Relaxed structures from a DFT study of Co on Zn's site in ZnInGaO4 (R3m)

They can include metastable forms and reference structures, such as a clean host or a free molecule. Learned potentials proposed many of the starting structures, and made any amorphous part.

A periodic cell (CoGa9In9O36Zn8, charge +1, atomic moments summing to 1.9 μB), relaxed in r2SCAN:
63
Lattice="-4.966 -8.6013 0 4.966 -8.6013 0 -1.6553 -4.7785 8.5883" pbc="T T T"
Zn -3.284 -5.722 0.003
Zn -1.654 -2.897 0.003
Co -0.004 -17.2 0.204
O -0.007 -15.311 0.503
O -3.325 -9.549 0.515
O 3.323 -9.542 0.503
O 1.644 -6.684 0.54
O -1.656 -12.412 0.554
O 1.641 -12.417 0.557
O -0.011 -9.564 0.553
O -1.649 -6.689 0.562
O 0.001 -3.83 0.562
O -0.001 -17.201 2.199
Ga 0.004 -15.255 2.525
O -1.648 -14.338 2.471
O 1.654 -14.332 2.472
Ga -1.651 -12.422 2.515
Ga 1.658 -12.425 2.542
O -3.32 -11.471 2.51
O 0.012 -11.475 2.533
O 3.307 -11.469 2.472
Ga -3.281 -9.574 2.521
Ga 0.001 -9.561 2.515
Ga 3.282 -9.578 2.524
O -1.657 -8.591 2.51
O 1.661 -8.606 2.471
Ga -1.649 -6.675 2.542
Ga 1.651 -6.687 2.514
O 0.001 -5.734 2.512
Ga -0.009 -3.835 2.542
O -1.608 -18.144 4.444
O 0.011 -15.342 4.444
O -3.362 -9.527 4.44
O -3.312 -15.29 4.461
O 1.703 -12.452 4.515
O -5.01 -12.44 4.513
O -1.661 -12.431 4.459
O 0.002 -9.549 4.459
O -1.664 -6.643 4.513
In -1.661 -14.338 5.52
In -3.317 -11.468 5.524
In -0.003 -11.466 5.523
In -1.659 -8.595 5.525
In 1.655 -8.595 5.519
In -0.004 -17.201 5.6
In 1.655 -14.338 5.615
In 3.313 -11.467 5.614
In 0.003 -5.735 5.607
O -1.667 -16.24 6.597
O -3.304 -13.371 6.602
O -0.017 -13.384 6.593
O -4.959 -10.511 6.622
O -1.67 -10.503 6.576
O 1.651 -10.495 6.593
O -3.308 -7.652 6.622
O -0.003 -7.654 6.602
O -1.657 -4.778 6.865
Zn -1.658 -16.247 8.565
Zn -3.292 -13.356 8.561
Zn -0.031 -13.364 8.564
Zn -1.663 -10.509 8.552
Zn 1.624 -10.495 8.564
Zn -0.012 -7.674 8.562

A periodic cell (CoGa9In9O36Zn8, charge +1, atomic moments summing to 3.9 μB), relaxed in r2SCAN:
63
Lattice="-4.966 -8.6013 0 4.966 -8.6013 0 -1.6553 -4.7785 8.5883" pbc="T T T"
Zn -3.306 -5.732 0.013
Zn -1.657 -2.875 0.013
Co -4.941 -8.621 0.082
O -0.032 -15.365 0.52
O -1.659 -12.418 0.55
O -0.008 -9.558 0.55
O -3.347 -9.532 0.499
O 3.353 -9.493 0.517
O 1.643 -6.683 0.548
O 1.645 -12.42 0.554
O -1.655 -6.69 0.553
O -0.001 -3.823 0.553
O 0.009 -17.209 2.401
O -1.64 -14.34 2.47
O 1.639 -14.342 2.462
Ga -1.652 -12.422 2.518
Ga 1.656 -12.424 2.529
O -3.311 -11.451 2.482
O 0.006 -11.471 2.518
O 3.308 -11.45 2.46
Ga 0.001 -9.56 2.518
O -1.669 -8.608 2.483
O 1.668 -8.611 2.469
Ga -1.657 -6.688 2.523
Ga 1.656 -6.689 2.513
O -0.002 -5.732 2.511
Ga -0.002 -3.821 2.523
Ga -0.003 -15.291 2.557
Ga -3.305 -9.559 2.561
Ga 3.309 -9.554 2.557
O -1.632 -18.153 4.482
O -3.301 -15.298 4.456
O 0.007 -15.316 4.482
O -4.989 -12.42 4.481
O -1.666 -12.431 4.464
O 1.69 -12.444 4.487
O -3.335 -9.543 4.488
O 0 -9.543 4.464
O -1.67 -6.672 4.481
In -1.659 -14.337 5.539
In -3.315 -11.467 5.549
In -0.003 -11.466 5.524
In -1.659 -8.597 5.55
In 1.655 -8.597 5.541
In 0.008 -5.739 5.527
In -0.003 -17.201 5.604
In 1.652 -14.34 5.577
In 3.312 -11.464 5.579
O -1.668 -16.239 6.612
O -3.323 -13.381 6.598
O -0.006 -13.374 6.599
O -4.971 -10.52 6.637
O -1.659 -10.51 6.595
O 1.648 -10.51 6.601
O -3.307 -7.636 6.637
O -0.004 -7.633 6.6
O -1.642 -4.788 6.733
Zn -1.66 -16.246 8.576
Zn -3.286 -13.359 8.557
Zn -0.03 -13.36 8.566
Zn -1.662 -10.509 8.563
Zn 1.625 -10.5 8.568
Zn -0.006 -7.675 8.56

A periodic cell (CoGa9In9O36Zn8, charge +3), relaxed in r2SCAN:
63
Lattice="-4.966 -8.6013 0 4.966 -8.6013 0 -1.6553 -4.7785 8.5883" pbc="T T T"
Zn -3.24 -5.711 0.022
Zn -1.642 -2.938 0.024
Co 0 -17.201 0.193
O -0.013 -15.462 0.434
O -3.453 -9.475 0.447
O 3.453 -9.456 0.43
O -1.661 -12.403 0.545
O -0.019 -9.563 0.545
O 1.643 -6.684 0.535
O 1.638 -12.415 0.555
O -1.634 -6.699 0.556
O 0.016 -3.837 0.556
O 0.004 -17.208 2.223
O -1.61 -14.355 2.386
O 1.619 -14.355 2.386
O -3.316 -11.431 2.443
O 3.309 -11.426 2.383
O -1.69 -8.615 2.442
O 1.694 -8.63 2.388
Ga -1.648 -12.421 2.517
Ga 1.653 -12.423 2.539
O 0.011 -11.474 2.545
Ga 0.001 -9.565 2.517
Ga -1.653 -6.685 2.538
Ga 1.659 -6.692 2.507
O 0 -5.735 2.521
Ga -0.003 -3.828 2.539
Ga 0.001 -15.282 2.612
Ga -3.297 -9.565 2.62
Ga 3.3 -9.564 2.615
O -3.283 -15.308 4.436
O -1.687 -12.45 4.45
O -1.607 -18.144 4.491
O 0.012 -15.344 4.489
O 1.731 -12.467 4.503
O -5.02 -12.419 4.501
O -3.368 -9.523 4.5
O 0.006 -9.517 4.45
O -1.687 -6.646 4.502
In -0.004 -11.466 5.492
In 0.017 -5.744 5.535
In -1.666 -14.339 5.552
In 1.646 -14.342 5.629
In -3.323 -11.472 5.563
In 3.314 -11.457 5.631
In -1.658 -8.589 5.564
In 1.654 -8.59 5.554
In -0.005 -17.201 5.67
O -1.676 -16.233 6.614
O -3.334 -13.388 6.608
O -0.009 -13.373 6.605
O -1.657 -10.512 6.572
O 1.645 -10.509 6.607
O -0.004 -7.619 6.609
O -4.972 -10.527 6.664
O -3.302 -7.63 6.664
O -1.651 -4.782 6.925
Zn -1.657 -10.513 8.538
Zn -1.657 -16.247 8.57
Zn -3.271 -13.342 8.553
Zn -0.067 -13.338 8.56
Zn 1.584 -10.474 8.561
Zn -0.015 -7.698 8.554

A periodic cell (CoGa9In9O36Zn8, charge +3, atomic moments summing to 1.9 μB), relaxed in r2SCAN:
63
Lattice="-4.966 -8.6013 0 4.966 -8.6013 0 -1.6553 -4.7785 8.5883" pbc="T T T"
Zn -3.256 -5.713 0.013
Zn -1.647 -2.933 0.014
Co -0.036 -17.209 0.176
O 0.033 -15.404 0.438
O 3.402 -9.53 0.424
O -1.658 -12.399 0.546
O -0.024 -9.566 0.546
O -3.42 -9.478 0.456
O 1.643 -6.681 0.538
O 1.637 -12.416 0.557
O -1.629 -6.687 0.554
O 0.012 -3.846 0.557
O -0.024 -17.204 2.22
O -1.615 -14.347 2.385
O 1.636 -14.348 2.415
O -3.321 -11.439 2.444
O 3.31 -11.444 2.413
O -1.688 -8.608 2.445
O 1.69 -8.632 2.386
Ga -1.648 -12.418 2.52
O 0.014 -11.474 2.548
Ga -0.002 -9.564 2.52
Ga -1.648 -6.681 2.541
Ga 1.665 -6.695 2.513
O 0.008 -5.739 2.537
Ga -0.005 -3.834 2.545
Ga 0.004 -15.271 2.584
Ga 1.656 -12.426 2.55
Ga -3.305 -9.563 2.591
Ga 3.288 -9.578 2.612
O -3.274 -15.315 4.443
O -1.615 -18.143 4.49
O 0.007 -15.342 4.47
O 1.727 -12.462 4.515
O -5.021 -12.426 4.512
O -1.682 -12.448 4.453
O -3.366 -9.522 4.476
O 0.008 -9.516 4.455
O -1.678 -6.643 4.509
In -0.003 -11.465 5.497
In 0.03 -5.751 5.529
In -0.002 -17.199 5.647
In -1.662 -14.339 5.551
In 1.637 -14.347 5.604
In -3.319 -11.47 5.554
In 3.311 -11.449 5.628
In -1.657 -8.59 5.557
In 1.653 -8.59 5.564
O -1.667 -16.235 6.619
O -3.33 -13.386 6.605
O -0.006 -13.376 6.607
O -4.961 -10.518 6.645
O -1.657 -10.509 6.573
O 1.644 -10.505 6.618
O -3.301 -7.633 6.647
O -0.006 -7.62 6.618
O -1.667 -4.769 6.933
Zn -1.653 -10.512 8.536
Zn -1.658 -16.245 8.571
Zn -3.286 -13.344 8.557
Zn -0.06 -13.346 8.567
Zn 1.609 -10.484 8.577
Zn -0.018 -7.675 8.569

A periodic cell (CoGa9In9O36Zn8, charge +3, atomic moments summing to 3.8 μB), relaxed in r2SCAN:
63
Lattice="-4.966 -8.6013 0 4.966 -8.6013 0 -1.6553 -4.7785 8.5883" pbc="T T T"
Zn -3.258 -5.714 0.019
Zn -1.647 -2.923 0.019
Co -0.006 -17.199 0.131
O -0.005 -15.394 0.441
O 3.397 -9.5 0.438
O -3.394 -9.506 0.479
O 1.637 -6.679 0.538
O -1.657 -12.404 0.552
O 1.638 -12.415 0.559
O -0.021 -9.565 0.552
O -1.635 -6.686 0.558
O 0.006 -3.845 0.558
O -0.006 -17.201 2.219
O -1.618 -14.351 2.398
O 1.627 -14.351 2.424
O 3.311 -11.435 2.42
O 1.688 -8.626 2.396
Ga -1.648 -12.422 2.517
Ga 1.656 -12.424 2.537
O -3.321 -11.444 2.464
Ga 0.002 -9.563 2.517
O -1.681 -8.603 2.471
Ga -1.65 -6.679 2.533
Ga 1.66 -6.693 2.504
Ga -0.007 -3.833 2.533
Ga -0.002 -15.272 2.59
O 0.014 -11.476 2.565
Ga -3.292 -9.567 2.589
Ga 3.292 -9.566 2.593
O 0.003 -5.736 2.554
O -3.269 -15.318 4.439
O -1.607 -18.129 4.476
O -0.001 -15.352 4.474
O -1.681 -12.454 4.458
O 1.732 -12.468 4.513
O -5.023 -12.425 4.51
O -3.373 -9.521 4.482
O 0.014 -9.519 4.459
O -1.683 -6.638 4.511
In -0.006 -11.464 5.496
In 0.044 -5.76 5.495
In 1.622 -14.358 5.583
In -1.666 -14.343 5.56
In -3.321 -11.472 5.555
In 3.314 -11.429 5.583
In -1.656 -8.59 5.555
In 1.655 -8.589 5.564
In -0.005 -17.2 5.661
O -1.67 -16.237 6.62
O -3.341 -13.388 6.606
O 0.002 -13.377 6.605
O -4.976 -10.53 6.649
O -1.662 -10.509 6.567
O 1.654 -10.517 6.605
O -3.3 -7.628 6.649
O -0.008 -7.613 6.611
O -1.655 -4.782 6.938
Zn -1.657 -10.513 8.534
Zn -1.66 -16.244 8.577
Zn -3.284 -13.349 8.563
Zn -0.057 -13.35 8.574
Zn 1.601 -10.479 8.573
Zn -0.013 -7.683 8.569

A periodic cell (CoGa9In9O36Zn8, charge -1), relaxed in r2SCAN:
63
Lattice="-4.966 -8.6013 0 4.966 -8.6013 0 -1.6553 -4.7785 8.5883" pbc="T T T"
Zn 1.621 -14.344 0.033
Zn 3.309 -11.428 0.034
Co -4.887 -8.632 0.249
O -0.087 -15.301 0.522
O -3.23 -9.61 0.525
O 3.288 -9.471 0.525
O -1.647 -12.429 0.566
O 1.648 -12.413 0.56
O 0.01 -9.558 0.565
O -1.671 -6.692 0.569
O 1.617 -6.663 0.558
O -0.001 -3.806 0.57
O 0.059 -17.223 2.222
Ga -0.009 -15.273 2.52
O -1.668 -14.339 2.54
O 1.642 -14.332 2.461
Ga -1.645 -12.429 2.525
Ga 1.663 -12.42 2.543
O -3.312 -11.487 2.539
O 0.012 -11.471 2.538
O 3.31 -11.448 2.463
Ga -3.251 -9.59 2.529
Ga 0.012 -9.556 2.524
Ga 3.302 -9.546 2.517
O -1.639 -8.585 2.529
O 1.657 -8.581 2.535
Ga 1.632 -6.671 2.533
O -0.019 -5.721 2.513
Ga -1.662 -6.675 2.556
Ga -0.011 -3.82 2.556
O -1.589 -18.149 4.454
O -3.332 -15.274 4.487
O 0.03 -15.342 4.457
O 1.711 -12.452 4.515
O -5.001 -12.434 4.521
O -1.648 -12.42 4.473
O 0.002 -9.558 4.471
O -3.341 -9.535 4.461
O -1.662 -6.648 4.52
In -1.648 -14.34 5.513
In -3.308 -11.467 5.542
In 0.003 -11.467 5.535
In -1.655 -8.597 5.543
In 1.669 -8.597 5.508
In 0.01 -17.201 5.622
In 0.002 -5.729 5.647
In 1.682 -14.331 5.657
In 3.325 -11.485 5.652
O -1.664 -16.236 6.606
O -3.276 -13.368 6.611
O -0.014 -13.377 6.597
O -4.947 -10.511 6.647
O -1.66 -10.504 6.603
O 1.65 -10.492 6.591
O -3.297 -7.654 6.648
O 0.011 -7.675 6.605
O -1.607 -4.798 6.86
Zn -1.653 -16.246 8.577
Zn -3.274 -13.358 8.565
Zn -0.023 -13.341 8.566
Zn -1.699 -10.487 8.575
Zn 1.608 -10.504 8.557
Zn 0.004 -7.692 8.557

A periodic cell (CoGa9In9O36Zn8, charge -1, atomic moments summing to 2.2 μB), relaxed in r2SCAN:
63
Lattice="-4.966 -8.6013 0 4.966 -8.6013 0 -1.6553 -4.7785 8.5883" pbc="T T T"
Co -0.002 -17.203 0.055
O -0.003 -15.275 0.546
O -3.297 -9.567 0.543
O 3.295 -9.565 0.546
O 1.657 -6.692 0.547
O -1.658 -12.426 0.55
O 1.652 -12.424 0.551
O -0.001 -9.556 0.55
O -1.653 -6.693 0.551
O 0.002 -3.826 0.551
O -0.001 -17.201 2.414
Ga 0.001 -15.283 2.52
O -1.657 -14.335 2.507
O 1.658 -14.333 2.497
Ga -1.656 -12.423 2.52
Ga 1.656 -12.423 2.524
O -3.314 -11.47 2.508
O 0.001 -11.468 2.499
O 3.31 -11.471 2.496
Ga -3.307 -9.559 2.516
Ga -0.001 -9.556 2.52
Ga 3.305 -9.561 2.52
O -1.655 -8.597 2.509
O 1.655 -8.599 2.508
Ga -1.654 -6.686 2.525
Ga 1.654 -6.688 2.521
O 0 -5.734 2.497
Ga -0.002 -3.825 2.525
O -1.642 -18.153 4.468
O -3.319 -15.286 4.473
O 0.002 -15.305 4.467
O -4.976 -12.427 4.48
O -1.656 -12.42 4.471
O 1.657 -12.425 4.48
O -0.004 -9.558 4.471
O -3.329 -9.547 4.464
O -1.658 -6.679 4.48
In -1.66 -14.335 5.537
In -3.316 -11.465 5.542
In -0.005 -11.466 5.55
In -1.661 -8.598 5.542
In 1.653 -8.596 5.537
In -0.004 -17.199 5.57
In 1.654 -14.333 5.566
In 3.309 -11.469 5.566
In -0.006 -5.73 5.571
O -1.664 -16.241 6.61
O -3.308 -13.372 6.606
O -0.011 -13.379 6.604
O -4.966 -10.509 6.615
O -1.664 -10.507 6.605
O 1.65 -10.502 6.604
O -3.313 -7.646 6.615
O -0.005 -7.65 6.606
O -1.661 -4.775 6.646
Zn -1.657 -16.248 8.58
Zn -3.307 -13.378 8.569
Zn -0.003 -13.381 8.571
Zn -4.961 -10.513 8.582
Zn -1.655 -10.515 8.574
Zn 1.653 -10.512 8.57
Zn -3.31 -7.653 8.583
Zn -0.002 -7.653 8.569

A periodic cell (CoGa9In9O36Zn8, atomic moments summing to 2.9 μB), relaxed in r2SCAN:
63
Lattice="-4.966 -8.6013 0 4.966 -8.6013 0 -1.6553 -4.7785 8.5883" pbc="T T T"
Co 0 -17.204 0.061
O -3.292 -9.569 0.548
O 3.291 -9.563 0.55
O 1.654 -6.691 0.549
O -0.006 -15.273 0.551
O -1.659 -12.427 0.553
O 1.652 -12.424 0.552
O -0.001 -9.555 0.553
O -1.654 -6.693 0.555
O 0.002 -3.825 0.555
O 0.001 -17.203 2.409
Ga 0.001 -15.283 2.52
O -1.657 -14.335 2.513
O 1.659 -14.333 2.5
Ga -1.656 -12.424 2.519
Ga 1.656 -12.423 2.524
O -3.312 -11.47 2.514
O 0.002 -11.468 2.503
O 3.311 -11.471 2.5
Ga -3.305 -9.559 2.518
Ga 0 -9.555 2.519
Ga 3.305 -9.561 2.52
O -1.654 -8.598 2.515
O 1.655 -8.599 2.513
Ga -1.654 -6.687 2.526
Ga 1.654 -6.688 2.521
O 0.001 -5.734 2.502
Ga -0.001 -3.825 2.526
O -1.64 -18.153 4.467
O -3.319 -15.286 4.474
O 0.004 -15.308 4.467
O -4.976 -12.427 4.48
O -1.656 -12.42 4.471
O 1.659 -12.426 4.48
O -0.004 -9.558 4.47
O -3.33 -9.546 4.466
O -1.658 -6.68 4.48
In -1.661 -14.336 5.531
In -3.316 -11.464 5.537
In -0.005 -11.464 5.543
In -1.661 -8.598 5.536
In 1.652 -8.596 5.531
In -0.004 -17.2 5.569
In 1.655 -14.334 5.562
In 3.31 -11.468 5.562
In -0.006 -5.73 5.567
O -1.665 -16.241 6.608
O -3.309 -13.372 6.603
O -0.012 -13.378 6.599
O -4.967 -10.509 6.614
O -1.665 -10.506 6.601
O 1.649 -10.502 6.6
O -3.313 -7.645 6.614
O -0.006 -7.65 6.603
O -1.662 -4.774 6.642
Zn -1.658 -16.248 8.58
Zn -3.306 -13.377 8.568
Zn -0.004 -13.379 8.568
Zn -4.962 -10.514 8.584
Zn -1.657 -10.513 8.573
Zn 1.651 -10.512 8.569
Zn -3.309 -7.651 8.584
Zn -0.002 -7.653 8.568

A periodic cell (CoGa9In9O36Zn8, charge +2, atomic moments summing to 1 μB), relaxed in r2SCAN:
63
Lattice="-4.966 -8.6013 0 4.966 -8.6013 0 -1.6553 -4.7785 8.5883" pbc="T T T"
Zn -3.251 -5.706 0.004
Zn -1.647 -2.933 0.005
Co -0.024 -17.185 0.205
O 0.031 -15.372 0.471
O -1.663 -12.4 0.548
O -0.023 -9.564 0.547
O -3.431 -9.492 0.481
O 3.404 -9.545 0.472
O 1.658 -6.692 0.535
O 1.639 -12.413 0.56
O -1.641 -6.69 0.56
O 0.007 -3.84 0.561
O -0.017 -17.189 2.21
O -1.623 -14.341 2.417
O 1.65 -14.336 2.448
O 1.679 -8.627 2.415
Ga -1.65 -12.416 2.515
Ga 1.658 -12.424 2.548
O 0.013 -11.475 2.534
O 3.31 -11.463 2.45
O -3.321 -11.445 2.471
Ga -0.004 -9.566 2.514
O -1.682 -8.605 2.468
Ga -1.646 -6.678 2.54
Ga 1.664 -6.695 2.507
O 0.01 -5.742 2.51
Ga -0.005 -3.838 2.541
Ga 0.013 -15.254 2.566
Ga -3.304 -9.562 2.569
Ga 3.289 -9.586 2.566
O -3.291 -15.303 4.445
O -1.61 -18.144 4.464
O 0.01 -15.338 4.464
O 1.71 -12.456 4.518
O -5.012 -12.437 4.51
O -1.675 -12.44 4.452
O -3.368 -9.524 4.465
O 0.003 -9.532 4.451
O -1.669 -6.644 4.509
In -1.664 -14.337 5.539
In -3.317 -11.472 5.543
In -0.005 -11.466 5.515
In -1.655 -8.594 5.543
In 1.652 -8.593 5.538
In -0.007 -17.198 5.63
In 1.649 -14.34 5.621
In 3.311 -11.46 5.62
In 0.013 -5.742 5.574
O -1.671 -16.237 6.605
O -3.323 -13.383 6.609
O -0.014 -13.382 6.604
O -4.962 -10.517 6.634
O -1.664 -10.508 6.575
O 1.649 -10.498 6.603
O -3.304 -7.646 6.634
O -0.003 -7.633 6.608
O -1.673 -4.767 6.908
Zn -1.652 -10.518 8.548
Zn -1.657 -16.247 8.567
Zn -0.046 -13.361 8.564
Zn -3.289 -13.344 8.56
Zn 1.613 -10.48 8.563
Zn -0.022 -7.684 8.56

A periodic cell (CoGa9In9O36Zn8, charge +2, atomic moments summing to 2.9 μB), relaxed in r2SCAN:
63
Lattice="-4.966 -8.6013 0 4.966 -8.6013 0 -1.6553 -4.7785 8.5883" pbc="T T T"
Zn -3.277 -5.716 0.011
Zn -1.655 -2.906 0.011
Co 0.017 -17.211 0.189
O -0.02 -15.364 0.48
O -3.359 -9.529 0.482
O 3.364 -9.503 0.479
O 1.639 -6.681 0.538
O -1.658 -12.406 0.553
O 1.636 -12.414 0.558
O -0.017 -9.564 0.553
O -1.648 -6.688 0.559
O 0.001 -3.831 0.559
O 0.011 -17.21 2.216
O -1.631 -14.344 2.435
O 1.641 -14.339 2.443
O 3.307 -11.454 2.442
O 1.675 -8.617 2.436
Ga -1.649 -12.422 2.516
Ga 1.656 -12.424 2.542
O -3.321 -11.455 2.488
O 0.014 -11.475 2.55
Ga 0.002 -9.562 2.516
O -1.671 -8.598 2.489
Ga -1.65 -6.676 2.536
Ga 1.657 -6.69 2.506
O 0.002 -5.735 2.53
Ga -0.009 -3.833 2.536
Ga 0.004 -15.263 2.555
Ga -3.279 -9.575 2.568
Ga 3.288 -9.574 2.555
O -3.29 -15.303 4.446
O -1.603 -18.14 4.457
O 0.01 -15.35 4.456
O 1.722 -12.464 4.518
O -5.02 -12.433 4.512
O -1.673 -12.44 4.456
O -3.365 -9.525 4.469
O 0.004 -9.534 4.457
O -1.675 -6.638 4.512
In -1.661 -14.34 5.533
In -3.318 -11.471 5.542
In -0.004 -11.466 5.509
In -1.657 -8.593 5.543
In 1.656 -8.593 5.534
In 0.026 -5.749 5.543
In -0.005 -17.201 5.632
In 1.638 -14.348 5.608
In 3.313 -11.45 5.608
O -1.671 -16.237 6.604
O -3.325 -13.382 6.6
O -0.013 -13.381 6.594
O -4.968 -10.521 6.638
O -1.665 -10.507 6.574
O 1.651 -10.501 6.594
O -3.305 -7.64 6.638
O -0.004 -7.63 6.6
O -1.661 -4.778 6.928
Zn -1.664 -10.509 8.544
Zn -1.661 -16.244 8.566
Zn -0.048 -13.353 8.563
Zn -3.28 -13.347 8.554
Zn 1.607 -10.485 8.563
Zn -0.013 -7.689 8.555

A periodic cell (CoGa9In9O36Zn8, charge +2, atomic moments summing to 4.8 μB), relaxed in r2SCAN:
63
Lattice="-4.966 -8.6013 0 4.966 -8.6013 0 -1.6553 -4.7785 8.5883" pbc="T T T"
Co -4.965 -8.602 0.016
Zn -3.279 -5.721 0.013
Zn -1.652 -2.902 0.014
O -0.013 -15.417 0.469
O -3.411 -9.497 0.488
O 3.413 -9.483 0.469
O 1.641 -6.682 0.548
O -1.661 -12.412 0.552
O 1.643 -12.418 0.556
O -0.015 -9.559 0.551
O -1.646 -6.69 0.554
O 0.003 -3.834 0.554
O 0.002 -17.204 2.405
O 1.623 -14.353 2.435
O -1.618 -14.35 2.424
O 3.31 -11.431 2.434
O 1.687 -8.626 2.423
Ga -1.65 -12.422 2.521
Ga 1.654 -12.423 2.527
O 0.007 -11.472 2.536
O -3.311 -11.437 2.462
Ga 0.002 -9.562 2.522
O -1.682 -8.616 2.465
Ga -1.656 -6.69 2.521
Ga 1.664 -6.695 2.509
O 0.002 -5.735 2.532
Ga 0.001 -3.822 2.521
Ga -0.002 -15.3 2.594
Ga -3.314 -9.554 2.599
Ga 3.317 -9.55 2.594
O -3.277 -15.311 4.446
O -1.635 -18.141 4.498
O -0.005 -15.32 4.497
O 1.707 -12.455 4.487
O -4.999 -12.416 4.482
O -1.676 -12.446 4.465
O -3.34 -9.54 4.509
O 0.009 -9.529 4.466
O -1.681 -6.664 4.482
In -0.001 -11.468 5.512
In 0.025 -5.75 5.484
In -0.002 -17.2 5.634
In -1.661 -14.339 5.567
In 1.631 -14.35 5.561
In -3.318 -11.471 5.562
In 3.311 -11.443 5.561
In -1.656 -8.592 5.563
In 1.653 -8.593 5.57
O -1.669 -16.239 6.626
O -3.342 -13.389 6.605
O 0.007 -13.372 6.612
O -4.981 -10.53 6.644
O -1.652 -10.514 6.585
O 1.653 -10.522 6.613
O -3.302 -7.623 6.646
O -0.008 -7.612 6.61
O -1.647 -4.785 6.76
Zn -1.662 -16.244 8.585
Zn -3.289 -13.357 8.565
Zn -0.045 -13.352 8.577
Zn -1.657 -10.514 8.551
Zn 1.609 -10.489 8.577
Zn -0.01 -7.676 8.57

A periodic cell (CoGa25In25O100Zn24, charge +1, atomic moments summing to 3.9 μB), relaxed in r2SCAN:
175
Lattice="-8.2766 -4.7785 8.5883 0 9.557 8.5883 -8.2766 4.7785 -8.5883" pbc="T T T"
Co -8.252 4.758 -8.506
O -8.264 4.768 -6.18
Ga -9.935 3.825 -6.028
Ga -6.611 3.817 -6.017
Ga -8.28 6.689 -6.031
O -9.908 3.838 -4.104
O -6.642 3.835 -4.096
O -8.278 6.66 -4.106
In -13.243 1.914 -3.039
In -9.929 1.912 -3.023
In -6.623 1.911 -3.017
In -3.313 1.913 -3.04
In -11.588 4.781 -3.022
In -8.277 4.779 -2.975
In -4.966 4.781 -3.017
In -9.935 7.644 -3.023
In -6.621 7.642 -3.024
In -8.279 10.511 -3.039
O -11.587 2.866 -1.973
O -8.278 2.86 -1.956
O -4.966 2.867 -1.97
O -9.939 5.738 -1.957
O -6.617 5.739 -1.956
O -8.276 8.601 -1.973
Zn -13.207 0.015 -0.024
Zn -3.342 0.019 -0.014
Zn -11.586 2.87 -0.002
Zn -8.279 2.862 0.015
Zn -4.976 2.873 0.001
Zn -1.685 2.881 -0.013
Zn -9.938 5.738 0.013
Zn -6.618 5.739 0.015
Zn -8.278 8.599 -0.003
Zn -6.616 11.432 -0.023
O -13.253 1.907 0.558
O -9.94 1.904 0.562
O -6.62 1.905 0.564
O -3.313 1.913 0.563
O -11.596 4.777 0.561
O -8.278 4.779 0.561
O -4.96 4.78 0.564
O -9.935 7.655 0.561
O -6.62 7.656 0.562
O -8.278 10.525 0.558
Ga -11.585 -0.962 2.532
Ga -8.276 -0.958 2.533
Ga -4.967 -0.96 2.533
O -13.259 -0.015 2.483
O -9.934 -0.004 2.516
O -6.618 -0.004 2.516
O -3.297 -0.009 2.492
Ga -13.249 1.907 2.531
Ga -9.935 1.91 2.531
Ga -6.621 1.91 2.533
Ga -3.31 1.911 2.534
O -14.918 2.857 2.478
O -11.597 2.861 2.509
O -8.278 2.865 2.513
O -4.961 2.864 2.515
O -1.641 2.859 2.493
Ga -14.902 4.78 2.531
Ga -11.59 4.776 2.53
Ga -8.277 4.779 2.532
Ga -4.965 4.778 2.533
Ga -1.652 4.781 2.533
O -13.248 5.731 2.512
O -9.935 5.736 2.512
O -6.62 5.736 2.513
O -3.306 5.733 2.515
Ga -13.242 7.645 2.53
Ga -9.931 7.649 2.53
Ga -6.622 7.649 2.531
Ga -3.309 7.645 2.533
O -11.587 8.607 2.512
O -8.276 8.613 2.509
O -4.963 8.605 2.515
Ga -11.592 10.515 2.531
Ga -8.276 10.52 2.531
Ga -4.96 10.514 2.532
O -9.933 11.491 2.476
O -6.617 11.49 2.481
O -11.598 -0.953 4.481
O -8.276 -0.959 4.488
O -4.959 -0.953 4.483
O -13.254 1.904 4.476
O -9.936 1.911 4.481
O -6.621 1.912 4.484
O -3.303 1.906 4.48
O -14.901 4.767 4.48
O -11.588 4.775 4.48
O -8.277 4.779 4.482
O -4.966 4.777 4.484
O -1.654 4.771 4.483
O -13.241 7.644 4.482
O -9.929 7.648 4.48
O -6.624 7.649 4.481
O -3.308 7.646 4.487
O -11.579 10.521 4.48
O -8.276 10.527 4.476
O -4.975 10.52 4.48
In -13.238 5.731 5.549
In -11.582 8.598 5.548
In -8.273 -2.863 5.578
In -9.933 0.003 5.551
In -6.622 0.002 5.555
In -11.588 2.866 5.556
In -8.279 2.869 5.558
In -4.967 2.867 5.559
In -9.93 5.733 5.557
In -6.624 5.735 5.558
In -3.313 5.733 5.555
In -14.891 8.596 5.556
In -8.276 8.602 5.556
In -4.97 8.6 5.551
In -1.658 8.595 5.576
O -9.935 -1.914 6.618
O -6.621 -1.915 6.624
O -11.586 0.955 6.618
O -8.278 0.953 6.616
O -4.969 0.954 6.619
O -13.244 3.824 6.616
O -9.935 3.822 6.618
O -6.621 3.823 6.618
O -3.31 3.825 6.619
O -14.899 6.689 6.613
O -11.59 6.691 6.614
O -8.278 6.692 6.618
O -4.965 6.692 6.616
O -1.653 6.691 6.624
O -13.242 9.558 6.611
O -9.934 9.558 6.616
O -6.62 9.556 6.618
O -3.311 9.56 6.617
Zn -6.616 -1.906 8.582
Zn -11.583 0.96 8.588
Zn -8.279 0.967 8.582
Zn -4.973 0.958 8.588
Zn -13.235 3.822 8.586
Zn -9.928 3.824 8.585
Zn -6.625 3.824 8.585
Zn -3.317 3.827 8.588
Zn -11.573 6.682 8.581
Zn -8.276 6.685 8.586
Zn -4.978 6.686 8.582
Zn -1.659 6.68 8.581
Zn -9.928 9.55 8.587
Zn -6.624 9.551 8.588
O -8.303 -2.938 9.118
O -14.94 8.63 9.088
O -1.611 8.661 9.115
O -9.924 -0.006 9.152
O -6.635 -0.01 9.15
O -11.583 2.869 9.154
O -8.276 2.869 9.158
O -4.97 2.869 9.153
O -13.24 5.744 9.151
O -9.928 5.731 9.158
O -6.624 5.731 9.158
O -3.31 5.75 9.15
O -11.594 8.595 9.151
O -8.276 8.596 9.154
O -4.959 8.597 9.152
O -8.277 0.962 11.113
Ga -8.277 2.873 11.124
O -9.931 3.822 11.113
O -6.621 3.822 11.119
Ga -9.923 5.729 11.127
Ga -6.627 5.73 11.125
O -11.577 6.684 11.115
O -8.276 6.689 11.113
O -4.973 6.686 11.114
O -8.278 2.887 13.091
O -9.91 5.721 13.096
O -6.64 5.724 13.091
O -8.268 4.772 15.327
